Relaxed structures from a DFT study of interstitial Al in Te (P3121)

They can include metastable forms and reference structures, such as a clean host or a free molecule. Learned potentials proposed many of the starting structures, and made any amorphous part.

A periodic cell (Te54), relaxed in DD-RSH-CAM:
54
Lattice="-13.4167 0 0 -6.7084 -11.6192 0 -6.7084 3.8731 11.8911" pbc="T T T"
Te -18.488 -8.794 0.01
Te -14.016 -8.794 0.01
Te -9.544 -8.794 0.01
Te -16.252 -4.921 0.011
Te -11.78 -4.921 0.01
Te -7.308 -4.921 0.011
Te -14.016 -1.048 0.01
Te -9.544 -1.048 0.01
Te -5.072 -1.048 0.011
Te -16.718 -7.734 1.989
Te -12.246 -7.734 1.989
Te -7.774 -7.734 1.989
Te -14.482 -3.861 1.989
Te -10.01 -3.861 1.989
Te -5.537 -3.861 1.989
Te -12.246 0.012 1.989
Te -7.774 0.013 1.989
Te -3.301 0.013 1.989
Te -18.461 -6.711 3.945
Te -13.989 -6.711 3.945
Te -9.517 -6.711 3.945
Te -16.225 -2.838 3.945
Te -11.752 -2.838 3.946
Te -7.28 -2.838 3.945
Te -13.989 1.035 3.946
Te -9.516 1.035 3.946
Te -5.044 1.035 3.945
Te -22.96 -8.794 5.956
Te -18.488 -8.794 5.956
Te -14.016 -8.794 5.956
Te -20.724 -4.921 5.956
Te -16.252 -4.921 5.956
Te -11.78 -4.921 5.956
Te -18.488 -1.048 5.956
Te -14.016 -1.048 5.956
Te -9.544 -1.048 5.956
Te -21.19 -7.734 7.935
Te -16.718 -7.734 7.935
Te -12.246 -7.734 7.935
Te -18.954 -3.861 7.935
Te -14.482 -3.861 7.935
Te -10.01 -3.861 7.935
Te -16.718 0.012 7.935
Te -12.246 0.012 7.935
Te -7.773 0.012 7.935
Te -22.933 -6.711 9.891
Te -18.461 -6.711 9.891
Te -13.989 -6.711 9.891
Te -20.697 -2.838 9.891
Te -16.224 -2.838 9.891
Te -11.752 -2.838 9.892
Te -18.461 1.035 9.891
Te -13.988 1.035 9.891
Te -9.516 1.035 9.891

A periodic cell (AlTe54, charge +3), relaxed in DD-RSH-CAM:
55
Lattice="-13.4167 0 0 -6.7084 -11.6192 0 -6.7084 3.8731 11.8911" pbc="T T T"
Te -9.587 -8.832 0.048
Te -7.3 -5.013 0.047
Te -11.791 -4.918 0.028
Te -5.026 -1.124 0.034
Te -0.667 -1.083 0
Te -18.314 -8.709 0.133
Al -15.82 -9.748 0.224
Te -8.113 0.037 1.924
Te -7.845 -7.785 2.025
Te -5.498 -3.931 2.018
Te -14.487 -3.804 1.995
Te -10.023 -3.829 2.001
Te -12.332 -0.057 2.008
Te -3.271 -0.014 2.021
Te -16.634 -7.556 2.199
Te -12.097 -7.535 2.176
Te -9.573 -6.774 4.001
Te -14.013 -6.559 3.987
Te -7.235 -2.947 3.98
Te -16.24 -2.804 3.959
Te -11.793 -2.79 3.96
Te -14.036 1.001 3.968
Te -9.729 1.042 4.034
Te -4.986 1.042 3.982
Te -18.534 -6.666 4.076
Te -14.108 -8.76 5.9
Te -9.651 -1.091 5.915
Te -18.446 -1.037 5.949
Te -22.924 -8.915 5.992
Te -18.528 -8.835 6.015
Te -20.669 -4.961 5.993
Te -16.254 -4.905 5.997
Te -11.783 -4.923 5.965
Te -14.056 -1.114 5.971
Te -21.038 -7.884 7.901
Te -12.368 -7.765 7.871
Te -18.89 -3.754 7.915
Te -10.003 -3.839 7.898
Te -16.645 0 7.927
Te -7.822 0.056 7.881
Te -16.677 -7.788 7.958
Te -14.483 -3.857 7.96
Te -12.239 -0.08 7.971
Te -20.693 -2.479 9.685
Te -23.051 -7.076 9.761
Te -11.684 -2.759 9.836
Te -18.414 -6.817 9.913
Te -14.016 -6.715 9.892
Te -16.237 -2.849 9.909
Te -13.976 0.927 9.944
Te -18.466 1.015 9.879
Te -9.557 1.081 9.894
Te -20.317 -4.537 11.734
Te -16.56 2.451 11.826
Te -9.524 -0.992 11.879

A periodic cell (AlTe54, charge +2, net moment 1 μB), relaxed in DD-RSH-CAM:
55
Lattice="-13.4167 0 0 -6.7084 -11.6192 0 -6.7084 3.8731 11.8911" pbc="T T T"
Te -5.147 -8.879 0.003
Te -13.946 -8.778 0.018
Te -9.548 -8.759 0.022
Te -9.441 -1.197 0.001
Te -5.082 -0.976 0.008
Te -7.502 -0.189 1.85
Te -12.388 -0.056 1.904
Te -12.147 -7.683 1.992
Te -7.793 -7.701 2.01
Te -9.995 -3.9 2.01
Te -5.491 -3.907 1.967
Te -14.419 -3.759 1.96
Te -3.258 0.05 1.995
Te -16.777 -7.585 2.075
Te -9.695 0.128 3.713
Te -13.865 -6.526 3.904
Te -18.577 -6.365 3.946
Te -16.199 -2.756 3.918
Te -14.021 1.03 3.914
Te -5.023 1.041 3.938
Te -9.524 -6.698 3.978
Te -11.776 -2.983 4
Te -7.223 -2.892 3.956
Al -16.297 -8.983 4.356
Te -14.104 -8.677 5.768
Te -18.417 -8.555 5.932
Te -16.212 -4.807 5.946
Te -14.047 -1.071 5.939
Te -22.981 -8.801 5.996
Te -11.793 -5.068 6.022
Te -20.674 -4.95 5.962
Te -18.467 -1.051 5.959
Te -9.528 -1.49 6.169
Te -14.441 -3.782 7.94
Te -12.267 -0.056 7.912
Te -16.69 0.031 7.935
Te -7.76 -0.036 7.899
Te -21.191 -7.754 7.976
Te -16.623 -7.566 8.004
Te -9.966 -3.918 8.049
Te -18.863 -3.841 7.961
Te -12.071 -7.621 8.114
Te -9.548 1.04 9.799
Te -18.441 -6.591 9.887
Te -13.939 -6.605 9.904
Te -20.632 -2.828 9.917
Te -16.218 -2.771 9.891
Te -13.98 1.013 9.861
Te -18.437 1.078 9.887
Te -22.85 -6.77 9.98
Te -11.78 -2.882 9.962
Te -9.49 -0.928 11.835
Te -7.432 2.844 11.814
Te -14.034 -1.102 11.859
Te -18.468 -1.042 11.884

A periodic cell (AlTe54, charge +1), relaxed in DD-RSH-CAM:
55
Lattice="-13.4167 0 0 -6.7084 -11.6192 0 -6.7084 3.8731 11.8911" pbc="T T T"
Te -16.246 -4.96 0.016
Te -14.003 -0.948 0.059
Te -4.68 -1.632 1.382
Te -7.923 -7.711 1.891
Te -12.308 -7.612 1.92
Te -10.059 -3.854 1.922
Te -7.769 0.017 1.942
Te -9.878 -10.952 2.04
Te -16.695 -7.779 1.982
Te -5.758 -4.411 2.038
Te -14.495 -3.882 1.97
Te -12.132 0.028 2.005
Te -11.883 -10.142 3.841
Te -14.044 -6.573 3.916
Te -9.588 -6.596 3.894
Te -7.348 -2.986 3.913
Te -11.739 -2.801 3.912
Te -9.479 1.103 3.857
Te -18.471 -6.934 4.004
Te -16.251 -3.027 3.974
Te -13.726 1.029 4.058
Te -9.44 -1.085 5.811
Te -14.038 -8.674 5.909
Te -9.609 -8.669 5.913
Te -11.757 -4.902 5.94
Te -5.188 -0.778 5.88
Te -18.368 -9.029 5.979
Te -16.212 -5.056 6.004
Te -20.747 -4.976 5.959
Te -13.965 -1.159 5.969
Te -7.505 -0.075 7.59
Te -16.557 -7.787 7.867
Te -21.189 -7.693 7.865
Te -12.213 -7.648 7.926
Te -9.934 -3.87 7.9
Te -18.945 -3.801 7.853
Te -14.442 -3.85 7.916
Te -12.101 -0.166 7.873
Te -16.827 0.174 7.873
Te -18.412 -6.911 9.797
Te -22.906 -6.676 9.834
Te -20.671 -2.796 9.797
Te -16.303 -2.766 9.756
Te -18.523 1.143 9.835
Te -13.936 -6.654 9.902
Te -11.699 -2.903 9.873
Te -13.822 0.882 9.875
Te -9.408 0.979 9.869
Al -11.62 2.259 10.682
Te -20.773 -4.857 11.838
Te -16.433 -4.894 11.774
Te -18.549 -1.008 11.826
Te -25.15 -4.996 11.881
Te -14.22 -1.39 11.878
Te -16.233 2.843 11.851

A periodic cell (AlTe54, net moment 1 μB), relaxed in DD-RSH-CAM:
55
Lattice="-13.4167 0 0 -6.7084 -11.6192 0 -6.7084 3.8731 11.8911" pbc="T T T"
Te -5.083 -8.766 0.011
Te -11.668 -4.99 0.021
Te -9.421 -1.235 0.041
Te -13.961 -8.847 0.052
Te -5.288 -3.888 1.676
Te -14.48 -3.677 1.841
Te -7.706 -7.704 1.932
Te -16.691 -7.563 1.873
Te -7.624 -0.007 1.929
Te -12.205 0.088 1.899
Te -12.186 -7.694 1.967
Te -9.811 -3.973 1.952
Te -3.29 0.081 1.955
Te -14.041 -6.57 3.793
Te -18.449 -6.527 3.787
Te -16.244 -2.727 3.808
Te -9.486 0.921 3.848
Te -9.457 -6.746 3.914
Te -11.592 -2.927 3.928
Te -13.935 1.106 3.852
Te -4.999 1.079 3.942
Te -7.288 -2.794 3.978
Al -9.44 -1.509 4.812
Te -14.199 -8.711 5.793
Te -18.521 -8.623 5.846
Te -16.286 -4.846 5.821
Te -22.892 -8.843 5.919
Te -11.966 -5.207 5.914
Te -13.961 -0.992 5.863
Te -7.32 -4.88 5.964
Te -5.081 -0.972 5.974
Te -9.174 -1.577 7.387
Te -12.391 -7.68 7.807
Te -16.793 -7.559 7.842
Te -14.534 -3.819 7.83
Te -21.153 -7.758 7.909
Te -18.956 -3.851 7.908
Te -16.617 0.033 7.919
Te -12.232 0.044 7.877
Te -7.604 0.707 7.916
Te -10.244 -4.352 7.99
Te -18.501 -6.586 9.847
Te -14.041 -6.555 9.812
Te -16.217 -2.791 9.828
Te -13.946 1.144 9.787
Te -9.541 1.459 9.817
Te -22.933 -6.911 9.927
Te -20.673 -2.928 9.922
Te -11.848 -2.921 9.861
Te -18.183 1.036 9.984
Te -9.417 -0.776 11.686
Te -13.875 -1.015 11.774
Te -7.321 2.984 11.829
Te -16.221 -4.883 11.853
Te -11.81 2.878 11.866

A periodic cell (AlTe54, charge -1), relaxed in DD-RSH-CAM:
55
Lattice="-13.4167 0 0 -6.7084 -11.6192 0 -6.7084 3.8731 11.8911" pbc="T T T"
Te -11.999 -5.188 0.033
Te -7.23 -4.876 0.002
Al -11.901 -7.681 0.774
Te -10.164 -3.891 1.873
Te -7.902 -0.108 1.899
Te -12.248 0.024 1.931
Te -16.655 -7.747 1.962
Te -14.465 -3.882 1.982
Te -5.45 -3.809 1.975
Te -3.321 -0.03 1.983
Te -7.491 -7.555 2.151
Te -11.853 -7.794 3.324
Te -18.385 -6.7 3.932
Te -16.226 -2.817 3.925
Te -11.789 -2.841 3.88
Te -7.188 -2.842 3.936
Te -13.965 1.025 3.917
Te -9.517 0.974 3.909
Te -5.053 0.796 4.029
Te -14.295 -6.626 4.105
Te -9.037 -6.464 4.136
Te -16.308 -4.914 5.928
Te -11.867 -4.925 5.95
Te -14.017 -1.081 5.937
Te -9.554 -1.058 5.934
Te -18.52 -8.868 5.969
Te -22.933 -8.829 5.996
Te -14.188 -8.742 6.05
Te -20.553 -5.011 5.974
Te -18.51 -1.3 6.002
Te -16.755 -7.744 7.931
Te -12.292 -7.553 7.861
Te -10.032 -3.831 7.888
Te -14.441 -3.71 7.931
Te -7.726 0.044 7.938
Te -16.805 0.137 7.876
Te -12.221 0.068 7.895
Te -21.234 -7.758 7.967
Te -18.821 -3.929 8.071
Te -18.58 1.262 9.736
Te -23.127 -6.736 9.799
Te -14.023 -6.589 9.797
Te -16.158 -2.616 9.846
Te -18.523 -6.709 9.878
Te -20.723 -2.996 9.877
Te -11.719 -2.781 9.852
Te -13.969 1.071 9.86
Te -9.491 1.057 9.87
Te -16.543 2.673 11.71
Te -7.288 2.861 11.837
Te -20.733 -5.112 11.85
Te -11.772 -4.9 11.859
Te -16.177 -4.703 11.882
Te -22.933 -1.056 11.87
Te -11.792 2.793 11.876

A periodic cell (AlTe54, charge -2, net moment 1 μB), relaxed in DD-RSH-CAM:
55
Lattice="-13.4167 0 0 -6.7084 -11.6192 0 -6.7084 3.8731 11.8911" pbc="T T T"
Te -18.458 -9.197 0.013
Te -2.819 -4.778 0.005
Te -14.05 -8.866 0.111
Al -16.333 -8.82 1.485
Te -14.336 -3.671 1.948
Te -7.776 -0.255 1.905
Te -12.228 -0.113 1.938
Te -3.312 -0.011 1.911
Te -7.764 -7.769 1.968
Te -10.021 -3.92 1.979
Te -5.716 -3.778 2.024
Te -12.138 -7.723 2.07
Te -16.519 -6.512 2.592
Te -16.216 -10.442 3.572
Te -9.526 -6.737 3.923
Te -16.126 -2.763 3.896
Te -13.952 0.962 3.891
Te -5.046 0.986 3.886
Te -11.677 -2.896 4.002
Te -7.536 -2.684 3.962
Te -13.588 -6.635 4.124
Te -18.891 -6.449 4.087
Te -22.962 -8.92 5.939
Te -18.506 -8.692 5.851
Te -16.143 -4.853 5.924
Te -5.102 -1.125 5.899
Te -14.072 -9.034 6.014
Te -7.511 -4.925 6.008
Te -9.65 -1.29 5.985
Te -13.929 -1.107 5.952
Te -11.671 -5.205 6.077
Te -16.737 -7.649 7.833
Te -7.799 -0.052 7.796
Te -21.194 -7.866 7.891
Te -12.309 -7.902 7.934
Te -14.38 -3.87 7.934
Te -19.044 -3.805 7.913
Te -12.107 -0.077 7.898
Te -16.701 -0.046 7.873
Te -9.905 -4.022 8.07
Te -22.959 -6.803 9.828
Te -14.134 -6.822 9.781
Te -18.505 -6.717 9.799
Te -16.177 -2.845 9.842
Te -20.717 -2.633 9.791
Te -18.45 0.976 9.828
Te -13.935 0.988 9.806
Te -9.517 1.052 9.758
Te -11.667 -3.076 10.02
Te -16.217 -4.979 11.842
Te -16.306 2.592 11.828
Te -7.387 2.72 11.833
Te -11.772 2.755 11.817
Te -18.504 -1.184 11.884
Te -14.031 -1.071 11.886

A periodic cell (AlTe54, charge -3), relaxed in DD-RSH-CAM:
55
Lattice="-13.4167 0 0 -6.7084 -11.6192 0 -6.7084 3.8731 11.8911" pbc="T T T"
Te -18.464 -9.18 0.026
Te -11.892 -5.234 -0.001
Te -16.177 -4.805 0.042
Te -14.116 -9.107 0.16
Al -16.36 -8.84 1.538
Te -7.797 -0.202 1.892
Te -12.24 -0.084 1.929
Te -3.321 0.022 1.9
Te -7.787 -7.688 1.985
Te -10.046 -3.911 1.956
Te -14.278 -3.655 1.958
Te -5.728 -3.718 1.969
Te -12.168 -7.701 2.069
Te -16.514 -6.502 2.58
Te -9.515 1.16 3.634
Te -9.544 -6.658 3.947
Te -16.089 -2.748 3.892
Te -7.554 -2.562 3.853
Te -13.959 1.005 3.883
Te -5.039 1.031 3.863
Te -11.63 -2.891 4.02
Te -13.589 -6.613 4.157
Te -18.903 -6.324 4.156
Te -18.468 -8.633 5.85
Te -7.613 -5.077 5.936
Te -16.079 -4.819 5.937
Te -5.219 -1.228 5.867
Te -13.903 -1.067 5.947
Te -23.048 -9.019 5.958
Te -9.609 -1.346 6.02
Te -14.029 -9.073 6.068
Te -11.684 -5.247 6.105
Te -16.691 -7.632 7.829
Te -19.083 -3.796 7.817
Te -16.778 -0.092 7.837
Te -7.736 -0.033 7.805
Te -21.268 -7.915 7.875
Te -14.328 -3.828 7.944
Te -12.104 -0.035 7.894
Te -12.246 -7.883 7.958
Te -9.84 -4.026 8.09
Te -22.982 -6.816 9.848
Te -14.104 -6.815 9.774
Te -18.45 -6.682 9.777
Te -16.162 -2.793 9.825
Te -20.651 -2.729 9.825
Te -18.429 0.941 9.841
Te -13.967 1.041 9.764
Te -9.458 1.03 9.763
Te -11.596 -3.056 10.032
Te -14.038 -1.045 11.845
Te -16.417 2.46 11.818
Te -7.366 2.712 11.822
Te -11.778 2.809 11.804
Te -16.191 -4.913 11.852

A periodic cell (Te54), relaxed in HSE06:
54
Lattice="-13.4167 0 0 -6.7084 -11.6192 0 -6.7084 3.8731 11.8911" pbc="T T T"
Te -18.466 -8.793 0.017
Te -14.027 -8.807 0.01
Te -9.527 -8.774 0.007
Te -16.224 -4.912 0.019
Te -11.785 -4.943 0.006
Te -7.289 -4.895 0.003
Te -13.991 -1.053 0.018
Te -9.554 -1.066 0.007
Te -5.06 -1.014 0.004
Te -12.287 -7.768 1.98
Te -16.732 -7.744 1.994
Te -7.794 -7.745 1.986
Te -14.493 -3.876 1.993
Te -10.048 -3.902 1.988
Te -5.566 -3.852 1.98
Te -12.258 -0.004 1.999
Te -7.82 -0.019 1.988
Te -3.329 0.008 1.982
Te -9.521 -6.752 3.941
Te -18.444 -6.72 3.946
Te -16.207 -2.866 3.947
Te -7.289 -2.865 3.937
Te -5.052 1.002 3.937
Te -13.982 -6.763 3.953
Te -11.752 -2.904 3.953
Te -13.972 1.007 3.953
Te -9.52 0.984 3.952
Te -22.961 -8.8 5.944
Te -18.489 -1.049 5.946
Te -18.465 -8.756 5.957
Te -14.016 -8.813 5.959
Te -16.235 -4.898 5.963
Te -11.775 -4.941 5.964
Te -7.309 -4.906 5.95
Te -9.542 -1.055 5.957
Te -13.994 -1.031 5.96
Te -21.235 -7.758 7.922
Te -12.269 -7.776 7.935
Te -16.737 -7.728 7.937
Te -18.994 -3.875 7.924
Te -14.489 -3.868 7.938
Te -10.04 -3.892 7.937
Te -16.761 -0.014 7.926
Te -12.262 0.011 7.934
Te -7.807 -0.016 7.933
Te -22.943 -6.758 9.891
Te -13.969 -6.761 9.902
Te -18.464 -6.719 9.884
Te -20.707 -2.88 9.888
Te -16.218 -2.865 9.882
Te -11.738 -2.878 9.906
Te -18.468 0.979 9.891
Te -13.988 1.02 9.882
Te -9.503 1.002 9.899

A periodic cell (AlTe54, charge -1), relaxed in r2SCAN+rVV10:
55
Lattice="-13.4167 0 0 -6.7084 -11.6192 0 -6.7084 3.8731 11.8911" pbc="T T T"
Te -13.996 -8.945 0.001
Te -9.49 -8.603 0.021
Te -12.018 -5.174 0.032
Te -7.239 -4.901 0
Al -11.886 -7.642 0.815
Te -16.635 -7.771 1.93
Te -10.15 -3.923 1.88
Te -7.877 -0.139 1.905
Te -12.228 0.03 1.918
Te -14.474 -3.866 1.985
Te -5.442 -3.834 1.976
Te -3.336 -0.017 1.974
Te -7.479 -7.601 2.124
Te -11.886 -7.727 3.349
Te -18.347 -6.694 3.911
Te -7.216 -2.874 3.93
Te -16.248 -2.759 3.92
Te -11.794 -2.822 3.865
Te -13.961 1.05 3.901
Te -9.521 0.956 3.903
Te -5.061 0.815 4.036
Te -14.374 -6.631 4.051
Te -9.015 -6.492 4.119
Te -11.913 -4.926 5.927
Te -9.549 -1.085 5.939
Te -14.002 -1.05 5.925
Te -22.88 -8.833 6.002
Te -18.49 -8.843 5.952
Te -14.204 -8.771 6.025
Te -20.516 -5.012 6.006
Te -16.294 -4.843 5.984
Te -18.524 -1.295 5.996
Te -12.346 -7.553 7.849
Te -16.722 -7.735 7.939
Te -10.047 -3.861 7.872
Te -14.446 -3.681 7.941
Te -16.788 0.103 7.888
Te -12.193 0.06 7.897
Te -21.192 -7.765 7.992
Te -7.7 0.022 7.957
Te -18.79 -3.911 8.084
Te -18.58 1.237 9.732
Te -23.098 -6.727 9.816
Te -14.068 -6.583 9.8
Te -11.734 -2.787 9.843
Te -18.526 -6.702 9.889
Te -20.768 -2.994 9.861
Te -16.174 -2.583 9.862
Te -13.979 1.068 9.854
Te -9.494 1.066 9.864
Te -16.514 2.662 11.717
Te -11.786 -4.938 11.835
Te -7.298 2.844 11.837
Te -22.947 -1.057 11.869
Te -11.807 2.767 11.872

A periodic cell (AlTe54, charge +2, net moment 1 μB), relaxed in HSE06:
55
Lattice="-13.4167 0 0 -6.7084 -11.6192 0 -6.7084 3.8731 11.8911" pbc="T T T"
Te -7.308 -4.919 0.041
Te -2.839 -4.91 0.001
Te -11.723 -4.803 0.019
Te -9.771 -1.279 0.018
Te -5.038 -1.054 0.03
Te -9.411 -8.723 0.052
Al -15.318 -9.615 0.364
Te -16.823 -7.992 1.72
Te -7.692 -7.685 2.05
Te -5.548 -3.898 2.027
Te -14.534 -3.849 1.984
Te -10.014 -3.77 2.018
Te -12.408 0.004 1.969
Te -7.989 -0.049 1.996
Te -3.283 0.012 1.997
Te -11.895 -7.467 2.207
Te -13.942 -6.678 3.917
Te -9.452 -6.682 4.034
Te -16.251 -2.87 3.952
Te -7.24 -2.881 3.999
Te -11.8 -2.783 3.956
Te -14.077 1.023 3.952
Te -9.687 1.03 3.993
Te -4.96 1.083 3.952
Te -18.651 -6.604 4.16
Te -13.992 -8.762 5.872
Te -16.3 -4.949 5.947
Te -9.63 -1.043 5.939
Te -5.019 -0.946 5.946
Te -18.641 -8.738 5.969
Te -11.812 -4.864 5.952
Te -20.702 -4.84 6.037
Te -14.067 -1.053 5.962
Te -22.873 -8.747 6.056
Te -16.711 -7.864 7.859
Te -12.374 -7.715 7.882
Te -14.535 -3.869 7.905
Te -10.112 -3.848 7.938
Te -18.876 -3.721 7.899
Te -12.317 -0.013 7.936
Te -7.849 0.011 7.921
Te -16.672 0.066 7.932
Te -21.062 -7.729 7.977
Te -20.635 -2.528 9.734
Te -14.126 -6.757 9.835
Te -18.317 -6.834 9.858
Te -16.194 -2.837 9.893
Te -11.853 -2.847 9.871
Te -13.981 0.995 9.924
Te -9.566 1.004 9.915
Te -18.435 1.09 9.88
Te -23.016 -6.832 9.987
Te -19.824 -4.543 11.662
Te -12.049 -4.976 11.776
Te -7.391 2.803 11.873

A periodic cell (AlTe54, charge +2, net moment 1 μB), relaxed in DD-RSH-CAM:
55
Lattice="-13.4167 0 0 -6.7084 -11.6192 0 -6.7084 3.8731 11.8911" pbc="T T T"
Te -7.32 -4.936 0.042
Te -11.739 -4.825 0.019
Te -9.779 -1.293 0.018
Te -5.054 -1.076 0.038
Te -9.421 -8.745 0.051
Al -15.324 -9.619 0.371
Te -16.814 -7.974 1.754
Te -7.668 -7.688 2.049
Te -5.529 -3.898 2.034
Te -14.512 -3.845 1.982
Te -9.992 -3.773 2.017
Te -7.961 -0.051 1.999
Te -12.386 0.002 1.973
Te -3.259 0.015 1.998
Te -11.881 -7.471 2.203
Te -13.943 -6.644 3.911
Te -16.256 -2.844 3.948
Te -9.464 -6.672 4.037
Te -7.255 -2.878 4.011
Te -11.813 -2.768 3.953
Te -14.079 1.046 3.953
Te -9.697 1.048 3.993
Te -4.973 1.089 3.95
Te -18.656 -6.582 4.146
Te -14.007 -8.776 5.864
Te -16.307 -4.965 5.942
Te -9.662 -1.074 5.933
Te -18.444 -0.975 5.944
Te -18.639 -8.763 5.955
Te -11.827 -4.887 5.96
Te -14.077 -1.073 5.963
Te -22.895 -8.789 6.052
Te -20.721 -4.877 6.051
Te -16.688 -7.86 7.856
Te -12.355 -7.718 7.875
Te -14.507 -3.864 7.906
Te -10.09 -3.85 7.943
Te -18.848 -3.715 7.899
Te -12.296 -0.008 7.936
Te -7.835 0.02 7.912
Te -16.648 0.062 7.934
Te -21.046 -7.74 7.973
Te -20.647 -2.494 9.718
Te -14.122 -6.73 9.836
Te -18.323 -6.824 9.858
Te -16.201 -2.818 9.888
Te -11.862 -2.818 9.875
Te -13.99 1.015 9.922
Te -9.581 1.033 9.916
Te -18.446 1.107 9.88
Te -23.029 -6.813 9.984
Te -19.829 -4.543 11.651
Te -12.056 -4.983 11.798
Te -9.563 -1.051 11.888
Te -7.397 2.785 11.875
